Orthorhombic CdPbAs2 from first principles

CdPbAs2 was derived from CdSnAs2 (I-42d) by rearranging the Cd and Sn atoms into a pattern of space group Ama2, then replacing Sn by Pb.

Structure relaxed by r2SCAN in the program VASP. Relaxed separately: PBEsol (VASP) and the machine-learned potential MACE-MPA-0.

Computing times, on virtual CPUs of a shared Intel Xeon server
Method | k-points | One run
r2SCAN (VASP) | 4×4×4 | 3.7 min on 6 CPUs
PBEsol (VASP) | 4×4×4 | 3 min on 4 CPUs
r2SCAN+D3(BJ) (VASP) | 4×4×4 | 3 min on 8 CPUs
HSE06 (VASP) | 4×4×4 | 26 min on 16 CPUs
MACE-MPA-0 | n/a | under 1 s on 1 CPU
One run is the wall time to compute the 16-atom cell from scratch, at fixed geometry with those k-points, plus any analysis of its bands, orbitals and charges, which differs between methods. HSE06 (VASP) takes its exact exchange from every second k-point along each axis.

Optical values are for the mean permittivity over polarisations, from direct transitions, broadened by 0.1 eV or more, and lack excitons, local fields and phonons. They have a k-mesh of their own (6×6×6), which can leave them a few per cent off. Free electrons have Gaussian fillings of 0.2 eV here, and an assumed damping of 0.1 eV. In tests on known metals, the reflectance of orange or red light was typically 5 points off, but up to 30 in coloured ones such as copper and gold. In tests on known crystals, the index and extinction at 193 nm were typically 0.1 off, and at times 0.6.

The crystal is orthorhombic (Ama2). Its primitive cell in fractional coordinates:
a, b, c = 7.613, 7.613, 8.816 Å; α, β, γ = 90°, 90°, 70.44°
As 0.6363 0.627 0.7507
As 0.1225 0.1125 0.2507
As 0.6351 0.114 0.4975
As 0.1126 0.6365 0.9975
As 0.1111 0.1239 0.7507
As 0.6255 0.6377 0.2507
As 0.6351 0.114 0.004
As 0.1126 0.6365 0.504
Cd 0.0185 0.4854 0.7507
Cd 0.484 0.0199 0.2507
Cd 0.0064 0.0079 0.0007
Cd 0.0064 0.0079 0.5007
Pb 0.4935 0.495 0.5007
Pb 0.482 0.0149 0.7507
Pb 0.0134 0.4834 0.2507
Pb 0.4935 0.495 0.0007

Property | r2SCAN | PBEsol | MACE-MPA-0
Formation energy (eV/atom) | −0.051 | 0.088 | 0.038
Volume per atom (Å³) | 30.10 | 29.57 | 30.95
Reflectance at 589 nm (%) | 34.1 | 37.1 | n/a
Refractive index at 589 nm | 2.94 | 3.18 | n/a
Extinction coefficient at 193 nm | 2.14 | 2.11 | n/a
Bulk modulus (GPa) | n/a | n/a | 45

It has no band gap in r2SCAN, and the states at the Fermi level are mainly As p. It has none in HSE06 either. GAM in the program VASP disagrees on the volume per atom, giving 33.23 Å³.

At 0 K, MACE-MPA-0 finds no imaginary vibration at the zone centre.